Ge2MnReO6 (Fm-3m)

This crystal was modelled from Pb2MnReO6 (Fm-3m) by replacing Pb by Ge.

Structure relaxed by PBEsol in the program VASP. Relaxed separately: the machine-learned potential CHGNet 0.3.0.

Computing times, on virtual CPUs of a shared AMD EPYC server
Method | k-points | One run
PBEsol (VASP) | 7×7×7 | 2.1 min on 2 CPUs
r2SCAN-L (VASP) | 7×7×7 | 21 min on 2 CPUs
r2SCAN (VASP) | 7×7×7 | 2 min on 8 CPUs
CHGNet 0.3.0 | n/a | under 1 s on 1 CPU
One run is the wall time to compute the 10-atom cell from scratch, at fixed geometry with those k-points, plus any analysis of its bands, orbitals and charges, which differs between methods.

A machine-learned potential finds that this structure, once disturbed, distorts and gains at least 293 meV per atom. PBEsol often misses the gap of magnetic compounds like this one. Bulk Ge2MnReO6 was computed with parallel spins. At its relaxed geometry under PBEsol, one antiparallel start ends about 35 meV per magnetic atom higher, and no other order was tried.

The crystal is cubic (Fm-3m). Its primitive cell in POSCAR format:
Ge2MnReO6
1.0
0 3.8236 3.8236
3.8236 0 3.8236
3.8236 3.8236 0
O Mn Re Ge
6 1 1 2
Direct
0.7529 0.2471 0.2471
0.2471 0.7529 0.7529
0.2471 0.7529 0.2471
0.7529 0.2471 0.7529
0.2471 0.2471 0.7529
0.7529 0.7529 0.2471
0 0 0
0.5 0.5 0.5
0.25 0.25 0.25
0.75 0.75 0.75

Property | Method and value
Volume per atom (Å³) | CHGNet 0.3.0 gives 12.42

At 0 K, CHGNet 0.3.0 finds it unstable, with imaginary vibration at the zone centre (down to 273i cm⁻¹).